Relaxed structures: BaSrMn2O6

A uniaxial stress strained BaSrMn2O6 along [1-100]. Positive strain is tensile. The atoms and the rest of the lattice relaxed, so that the only stress is the imposed one.

BaSrMn2O6 (P-6m2), spin-polarized, not the ground state, unstable to distortion according to a learned potential, relaxed in r2SCAN (VASP):
{"group": "P-6m2", "cell": {"a": 5.589, "c": 4.86}, "sites": [["Ba", "1c", "1/3", "2/3", 0], ["Mn", "2i", "2/3", "1/3", 0.2499], ["O", "3j", 0.3639, 0.182, 0], ["O", "3k", 0.5158, 0.0316, 0.5], ["Sr", "1b", 0, 0, 0.5]]}

BaSrMn2O6 (P-6m2), -2.4% uniaxial strain along [1-100], spin-polarized, not the ground state, relaxed in r2SCAN (VASP):
{"group": "Amm2", "cell": {"a": 4.866, "b": 5.642, "c": 9.447}, "sites": [["Ba", "2a", 0, 0, 0.665], ["Mn", "4c", 0.2499, 0, 0.0002], ["O", "2a", 0, 0, 0.1548], ["O", "2b", 0.5, 0, 0.8465], ["O", "4d", 0, 0.2249, 0.9232], ["O", "4e", 0.5, 0.2244, 0.0771], ["Sr", "2b", 0.5, 0, 0.3327]]}

BaSrMn2O6 (P-6m2), -2.4% uniaxial strain along [1-100], spin-polarized, not the ground state, relaxed in PBE (VASP):
{"group": "Amm2", "cell": {"a": 4.913, "b": 5.685, "c": 9.516}, "sites": [["Ba", "2a", 0, 0, 0.6652], ["Mn", "4c", 0.2498, 0, 0.0002], ["O", "2a", 0, 0, 0.1549], ["O", "2b", 0.5, 0, 0.8465], ["O", "4d", 0, 0.2251, 0.9232], ["O", "4e", 0.5, 0.2246, 0.0774], ["Sr", "2b", 0.5, 0, 0.332]]}

BaSrMn2O6 (P-6m2), -1.2% uniaxial strain along [1-100], spin-polarized, not the ground state, relaxed in r2SCAN (VASP):
{"group": "Amm2", "cell": {"a": 4.863, "b": 5.614, "c": 9.563}, "sites": [["Ba", "2a", 0, 0, 0.6659], ["Mn", "4c", 0.2499, 0, 0.0001], ["O", "2a", 0, 0, 0.1531], ["O", "2b", 0.5, 0, 0.8479], ["O", "4d", 0, 0.226, 0.9238], ["O", "4e", 0.5, 0.2253, 0.0763], ["Sr", "2b", 0.5, 0, 0.3328]]}

BaSrMn2O6 (P-6m2), -1.2% uniaxial strain along [1-100], spin-polarized, not the ground state, relaxed in PBE (VASP):
{"group": "Amm2", "cell": {"a": 4.909, "b": 5.656, "c": 9.633}, "sites": [["Ba", "2a", 0, 0, 0.666], ["Mn", "4c", 0.2498, 0, 0.0001], ["O", "2a", 0, 0, 0.1532], ["O", "2b", 0.5, 0, 0.8478], ["O", "4d", 0, 0.2262, 0.9237], ["O", "4e", 0.5, 0.2256, 0.0765], ["Sr", "2b", 0.5, 0, 0.3323]]}

BaSrMn2O6 (P-6m2), +1.2% uniaxial strain along [1-100], spin-polarized, not the ground state, relaxed in r2SCAN (VASP):
{"group": "Amm2", "cell": {"a": 4.857, "b": 5.564, "c": 9.796}, "sites": [["Ba", "2a", 0, 0, 0.3326], ["Mn", "4c", 0.2499, 0, 0.0001], ["O", "2a", 0, 0, 0.8503], ["O", "2b", 0.5, 0, 0.1497], ["O", "4d", 0, 0.228, 0.0752], ["O", "4e", 0.5, 0.2273, 0.9256], ["Sr", "2b", 0.5, 0, 0.6655]]}

BaSrMn2O6 (P-6m2), +1.2% uniaxial strain along [1-100], spin-polarized, not the ground state, relaxed in PBE (VASP):
{"group": "Amm2", "cell": {"a": 4.903, "b": 5.603, "c": 9.867}, "sites": [["Ba", "2a", 0, 0, 0.3327], ["Mn", "4c", 0.2498, 0, 0.0002], ["O", "2a", 0, 0, 0.8503], ["O", "2b", 0.5, 0, 0.15], ["O", "4d", 0, 0.2283, 0.0753], ["O", "4e", 0.5, 0.2277, 0.9257], ["Sr", "2b", 0.5, 0, 0.6647]]}

BaSrMn2O6 (P-6m2), +2.4% uniaxial strain along [1-100], spin-polarized, not the ground state, relaxed in r2SCAN (VASP):
{"group": "Amm2", "cell": {"a": 4.854, "b": 5.542, "c": 9.912}, "sites": [["Ba", "2a", 0, 0, 0.332], ["Mn", "4c", 0.2498, 0, 0.0003], ["O", "2a", 0, 0, 0.8522], ["O", "2b", 0.5, 0, 0.1486], ["O", "4d", 0, 0.229, 0.0747], ["O", "4e", 0.5, 0.2283, 0.9268], ["Sr", "2b", 0.5, 0, 0.6635]]}

BaSrMn2O6 (P-6m2), +2.4% uniaxial strain along [1-100], spin-polarized, not the ground state, relaxed in PBE (VASP):
{"group": "Amm2", "cell": {"a": 4.9, "b": 5.579, "c": 9.984}, "sites": [["Ba", "2a", 0, 0, 0.3319], ["Mn", "4c", 0.2498, 0, 0.0005], ["O", "2a", 0, 0, 0.8523], ["O", "2b", 0.5, 0, 0.1491], ["O", "4d", 0, 0.2294, 0.075], ["O", "4e", 0.5, 0.2289, 0.9272], ["Sr", "2b", 0.5, 0, 0.6614]]}

BaSrMn2O6 (P-6m2), +2.4% uniaxial strain along [1-100], other dimensions held, spin-polarized, not the ground state, relaxed in r2SCAN (VASP):
{"group": "Amm2", "cell": {"a": 4.86, "b": 5.588, "c": 9.912}, "sites": [["Ba", "2a", 0, 0, 0.3324], ["Mn", "4c", 0.2498, 0, 0.0003], ["O", "2a", 0, 0, 0.8521], ["O", "2b", 0.5, 0, 0.1485], ["O", "4d", 0, 0.2274, 0.0746], ["O", "4e", 0.5, 0.2267, 0.9267], ["Sr", "2b", 0.5, 0, 0.6639]]}

BaSrMn2O6 (P-6m2), +2.4% uniaxial strain along [1-100], other dimensions held, spin-polarized, not the ground state, relaxed in PBE (VASP):
{"group": "Amm2", "cell": {"a": 4.906, "b": 5.629, "c": 9.984}, "sites": [["Ba", "2a", 0, 0, 0.3323], ["Mn", "4c", 0.2498, 0, 0.0004], ["O", "2a", 0, 0, 0.8521], ["O", "2b", 0.5, 0, 0.1489], ["O", "4d", 0, 0.2277, 0.0748], ["O", "4e", 0.5, 0.2272, 0.9271], ["Sr", "2b", 0.5, 0, 0.6621]]}
